Relaxed structures: BiSb3Te6

The amount of P in BiSb3Te6 was varied, by putting it in place of one Te atom (site 4 of 6) in cells of 30 and 10 atoms. In each cell the atoms and the lattice relaxed.

BiSb3Te6 (R3m), relaxed in PBE+D3(BJ) (Quantum ESPRESSO):
{"group": "R3m", "cell": {"a": 4.303, "c": 59.579}, "sites": [["Bi", "3a", 0, 0, 0.8003], ["Sb", "3a", 0, 0, 0.2008], ["Sb", "3a", 0, 0, 0.3003], ["Sb", "3a", 0, 0, 0.6989], ["Te", "3a", 0, 0, 0.1036], ["Te", "3a", 0, 0, 0.3941], ["Te", "3a", 0, 0, 0.5015], ["Te", "3a", 0, 0, 0.605], ["Te", "3a", 0, 0, 0.896], ["Te", "3a", 0, 0, 0.9996]]}

P substituting for Te (site 4 of 6) in BiSb3Te6 (R3m), 5.56% P, relaxed in PBE+D3(BJ) (Quantum ESPRESSO):
30
Lattice="-6.3782 3.7438 0.0033 6.3251 3.6518 -0.0067 -2.0931 -1.2085 -19.9096" pbc="T T T"
Sb 2.118 3.698 -18.136
Sb 0.018 0.01 -18.005
Sb -2.126 3.724 -18.005
Te -2.105 1.26 -16.289
Te 2.143 1.257 -16.299
Te 0.016 4.941 -16.299
Te 4.198 2.427 -13.734
Te -4.268 2.483 -13.727
Te -0.033 2.456 -13.721
Bi 0 0.001 -11.912
Bi -2.142 3.712 -11.912
Bi 2.092 3.683 -11.911
Te 2.114 1.223 -9.824
Te -2.118 1.253 -9.801
Te -0.028 4.932 -9.824
Sb -4.247 2.505 -7.833
Sb 0.021 2.487 -7.832
Sb -2.151 6.178 -7.837
Te 0.001 0.035 -6.114
Te -2.113 3.696 -6.114
Te 2.156 3.72 -6.111
Te -4.292 4.946 -3.742
Te -0.06 4.918 -3.746
P -2.144 1.238 -3.537
Sb -4.077 2.379 -2.122
Sb -0.195 2.363 -2.12
Sb 4.203 2.645 -2.129
Te -6.353 3.728 -0.063
Te -2.145 3.743 -0.067
Te 2.056 3.663 -0.07

P substituting for Te (site 4 of 6) in BiSb3Te6 (R3m), 16.7% P, relaxed in PBE+D3(BJ) (Quantum ESPRESSO):
10
Lattice="2.081 3.6044 0 -2.081 3.6044 0 0 -2.403 19.5582" pbc="T T T"
Sb 0 4.806 1.705
Te 0 2.403 3.534
Te 0 0 6.039
Bi 0 4.806 7.912
Te 0 2.403 10.051
Sb 0 0 12.093
Te 0 4.806 13.863
P 0 2.403 15.872
Sb 0 0 17.153
Te 0 4.806 19.348
